Relaxed structures: InAl2P2Sb

In InAl2P2Sb, one P atom in 12 (next to 3 Al and 1 In) was replaced by N or Se. All runs used one cell of 36 atoms, in which the atoms and the lattice relaxed.

InAl2P2Sb (Cm), relaxed in r2SCAN+D4:
{"group": "Cm", "cell": {"a": 13.558, "b": 4.116, "c": 5.832, "beta": 114.95}, "sites": [["Al", "2a", 0.0011, 0, 0.9655], ["Al", "2a", 0.1769, 0.5, 0.6953], ["In", "2a", 0.3209, 0, 0.3374], ["P", "2a", 0.1618, 0, 0.8968], ["P", "2a", 0.3314, 0.5, 0.6066], ["Sb", "2a", 0.0079, 0.5, 0.2484]]}

InAl2P2Sb (Cm), relaxed in r2SCAN0+SOC:
{"group": "Cm", "cell": {"a": 13.538, "b": 4.109, "c": 5.823, "beta": 114.97}, "sites": [["Al", "2a", 0.0011, 0, 0.966], ["Al", "2a", 0.1768, 0.5, 0.6947], ["In", "2a", 0.3211, 0, 0.3376], ["P", "2a", 0.1621, 0, 0.898], ["P", "2a", 0.3314, 0.5, 0.6054], ["Sb", "2a", 0.0076, 0.5, 0.2483]]}

N substituting for P (next to 3 Al and 1 In) in InAl2P2Sb (Cm), 1 in 12, relaxed in r2SCAN:
36
Lattice="4.285 -6.1184 5.2611 4.285 6.1184 5.2611 -4.8709 0 10.5008" pbc="T T T"
P 1.182 0 2.013
In 0.817 -2.024 3.51
In 0.817 2.024 3.51
Al -2.516 0 5.43
Al 4.189 -2.026 5.486
Al 4.189 2.026 5.486
P 1.86 -2.148 5.83
P 1.86 2.148 5.83
Al 1.209 0 6.839
P -1.095 0 7.321
P 5.607 -2.003 7.405
P 5.607 2.003 7.405
In -1.615 -2.068 8.71
In -1.615 2.068 8.71
In 5.182 0 8.955
Sb 2.339 -4.113 9.136
Sb 2.339 4.113 9.136
Sb 2.402 0 9.205
Al 1.746 -2.053 10.653
Al 1.746 2.053 10.653
Al 8.094 0 10.775
P -0.584 -2.047 11.05
P -0.584 2.047 11.05
N 6.163 0 11.11
Al 5.558 -1.692 11.975
Al 5.558 1.692 11.975
Al -1.359 0 12.067
P 3.228 -1.998 12.501
P 3.228 1.998 12.501
In 2.6 0 13.965
Sb -0.148 0 14.435
Sb -0.111 -4.119 14.528
Sb -0.111 4.119 14.528
P 3.706 0 16.3
Al 3.028 -2.034 17.404
Al 3.028 2.034 17.404

N substituting for P (next to 3 Al and 1 In) in InAl2P2Sb (Cm), 1 in 12, relaxed in PBEsol:
36
Lattice="4.2714 -6.1028 5.236 4.2714 6.1028 5.236 -4.8533 0 10.449" pbc="T T T"
P 1.17 0 2.005
In 0.823 -2.018 3.496
In 0.823 2.018 3.496
Al -2.507 0 5.401
Al 4.173 -2.019 5.467
Al 4.173 2.019 5.467
P 1.847 -2.15 5.81
P 1.847 2.15 5.81
Al 1.208 0 6.798
P -1.091 0 7.291
P 5.589 -1.996 7.38
P 5.589 1.996 7.38
In -1.6 -2.065 8.667
In -1.6 2.065 8.667
In 5.174 0 8.919
Sb 2.337 -4.102 9.082
Sb 2.337 4.102 9.082
Sb 2.402 0 9.156
Al 1.741 -2.049 10.6
Al 1.741 2.049 10.6
Al 8.064 0 10.723
P -0.584 -2.043 10.996
N 6.136 0 11.045
P -0.584 2.043 10.996
Al 5.538 -1.685 11.908
Al 5.538 1.685 11.908
Al -1.361 0 11.999
P 3.22 -1.994 12.445
P 3.22 1.994 12.445
In 2.59 0 13.895
Sb -0.151 0 14.36
Sb -0.1 -4.11 14.461
Sb -0.1 4.11 14.461
P 3.692 0 16.215
Al 3.021 -2.027 17.319
Al 3.021 2.027 17.319

N substituting for P (next to 3 Al and 1 In) in InAl2P2Sb (Cm), 1 in 12, relaxed in r2SCAN+D4:
36
Lattice="4.2712 -6.0978 5.2434 4.2712 6.0978 5.2434 -4.8541 0 10.4645" pbc="T T T"
P 1.177 0 2.005
In 0.815 -2.017 3.499
In 0.815 2.017 3.499
Al -2.508 0 5.411
Al 4.176 -2.018 5.47
Al 4.176 2.018 5.47
P 1.853 -2.142 5.812
P 1.853 2.142 5.812
Al 1.206 0 6.814
P -1.091 0 7.296
P 5.589 -1.995 7.382
P 5.589 1.995 7.382
In -1.607 -2.062 8.681
In -1.607 2.062 8.681
In 5.168 0 8.929
Sb 2.331 -4.099 9.102
Sb 2.331 4.099 9.102
Sb 2.396 0 9.171
Al 1.741 -2.046 10.616
Al 1.741 2.046 10.616
Al 8.068 0 10.738
P -0.582 -2.04 11.013
P -0.582 2.04 11.013
N 6.142 0 11.069
Al 5.54 -1.687 11.932
Al 5.54 1.687 11.932
Al -1.355 0 12.023
P 3.219 -1.992 12.458
P 3.219 1.992 12.458
In 2.591 0 13.918
Sb -0.149 0 14.384
Sb -0.107 -4.105 14.478
Sb -0.107 4.105 14.478
P 3.694 0 16.244
Al 3.02 -2.027 17.344
Al 3.02 2.027 17.344

N substituting for P (next to 3 Al and 1 In) in InAl2P2Sb (Cm), 1 in 12, relaxed in r2SCAN0+SOC:
36
Lattice="4.264 -6.0868 5.2333 4.264 6.0868 5.2333 -4.8481 0 10.4461" pbc="T T T"
P 1.175 0 2.009
In 0.81 -2.014 3.491
In 0.81 2.014 3.491
Al -2.502 0 5.399
Al 4.17 -2.013 5.457
Al 4.17 2.013 5.457
P 1.849 -2.136 5.794
P 1.849 2.136 5.794
Al 1.203 0 6.808
P -1.094 0 7.289
P 5.578 -1.99 7.375
P 5.578 1.99 7.375
In -1.612 -2.058 8.665
In -1.612 2.058 8.665
In 5.156 0 8.913
Sb 2.33 -4.092 9.085
Sb 2.33 4.092 9.085
Sb 2.396 0 9.157
Al 1.739 -2.043 10.594
Al 1.739 2.043 10.594
Al 8.054 0 10.715
P -0.584 -2.037 10.986
N 6.129 0 11.039
P -0.584 2.037 10.986
Al 5.532 -1.682 11.91
Al 5.532 1.682 11.91
Al -1.352 0 12.005
P 3.21 -1.989 12.441
P 3.21 1.989 12.441
In 2.585 0 13.891
Sb -0.143 0 14.358
Sb -0.108 -4.096 14.453
Sb -0.108 4.096 14.453
P 3.686 0 16.209
Al 3.013 -2.023 17.315
Al 3.013 2.023 17.315

Se substituting for P (next to 3 Al and 1 In) in InAl2P2Sb (Cm), 1 in 12, relaxed in r2SCAN:
36
Lattice="4.3302 -6.2466 5.3205 4.3302 6.2466 5.3205 -4.9157 0 10.614" pbc="T T T"
Al 0.016 0 0.158
P 1.332 0 2.112
In 0.805 -2.081 3.524
In 0.805 2.081 3.524
Al 4.236 -2.079 5.495
Al 4.236 2.079 5.495
P 1.886 -2.051 5.86
P 1.886 2.051 5.86
Al 1.175 0 6.923
Al 1.164 -4.023 6.988
Al 1.164 4.023 6.988
P 5.66 -2.107 7.399
P -1.143 0 7.405
P 5.66 2.107 7.399
In 5.031 0 8.674
In -1.648 -2.076 8.833
In -1.648 2.076 8.833
Sb 2.376 -4.166 9.328
Sb 2.328 0 9.326
Sb 2.376 4.166 9.328
Al 1.773 -2.092 10.824
Al 1.773 2.092 10.824
P -0.58 -2.081 11.178
Se 6.201 0 11.191
P -0.58 2.081 11.178
Al -1.262 0 12.239
P 3.187 -2.084 12.733
P 3.187 2.084 12.733
In 2.691 0 14.154
Sb -0.093 -4.153 14.61
Sb -0.078 0 14.62
Sb -0.093 4.153 14.61
Al 6.098 0 16.141
P 3.75 0 16.496
Al 3.067 -2.08 17.543
Al 3.067 2.08 17.543

Se substituting for P (next to 3 Al and 1 In) in InAl2P2Sb (Cm), 1 in 12, relaxed in PBEsol:
36
Lattice="4.3166 -6.2287 5.2969 4.3166 6.2287 5.2969 -4.8976 0 10.5648" pbc="T T T"
Al 0.016 0 0.156
P 1.325 0 2.112
In 0.807 -2.075 3.508
In 0.807 2.075 3.508
Al 4.225 -2.072 5.474
Al 4.225 2.072 5.474
P 1.879 -2.044 5.829
P 1.879 2.044 5.829
Al 1.171 0 6.887
Al 1.161 -4.014 6.952
Al 1.161 4.014 6.952
P 5.642 -2.101 7.376
P -1.139 0 7.38
P 5.642 2.101 7.376
In 5.015 0 8.639
In -1.635 -2.071 8.792
In -1.635 2.071 8.792
Sb 2.375 -4.156 9.285
Sb 2.319 0 9.283
Sb 2.375 4.156 9.285
Al 1.766 -2.087 10.776
Al 1.766 2.087 10.776
P -0.582 -2.075 11.125
Se 6.176 0 11.135
P -0.582 2.075 11.125
Al -1.258 0 12.177
P 3.175 -2.077 12.683
P 3.175 2.077 12.683
In 2.686 0 14.09
Sb -0.085 -4.138 14.538
Sb -0.072 0 14.549
Sb -0.085 4.138 14.538
Al 6.078 0 16.073
P 3.734 0 16.418
Al 3.06 -2.074 17.457
Al 3.06 2.074 17.457

Se substituting for P (next to 3 Al and 1 In) in InAl2P2Sb (Cm), 1 in 12, relaxed in r2SCAN+D4:
36
Lattice="4.3161 -6.2262 5.3012 4.3161 6.2262 5.3012 -4.8981 0 10.5742" pbc="T T T"
Al 0.015 0 0.157
P 1.327 0 2.105
In 0.805 -2.074 3.512
In 0.805 2.074 3.512
Al 4.223 -2.072 5.476
Al 4.223 2.072 5.476
P 1.881 -2.044 5.839
P 1.881 2.044 5.839
Al 1.171 0 6.897
Al 1.161 -4.011 6.96
Al 1.161 4.011 6.96
P 5.642 -2.1 7.374
P -1.139 0 7.379
P 5.642 2.1 7.374
In 5.015 0 8.644
In -1.641 -2.07 8.8
In -1.641 2.07 8.8
Sb 2.37 -4.153 9.292
Sb 2.321 0 9.292
Sb 2.37 4.153 9.292
Al 1.767 -2.086 10.783
Al 1.767 2.086 10.783
P -0.578 -2.075 11.137
Se 6.179 0 11.149
P -0.578 2.075 11.137
Al -1.256 0 12.192
P 3.177 -2.077 12.686
P 3.177 2.077 12.686
In 2.683 0 14.102
Sb -0.092 -4.139 14.554
Sb -0.077 0 14.564
Sb -0.092 4.139 14.554
Al 6.079 0 16.082
P 3.738 0 16.436
Al 3.059 -2.073 17.477
Al 3.059 2.073 17.477
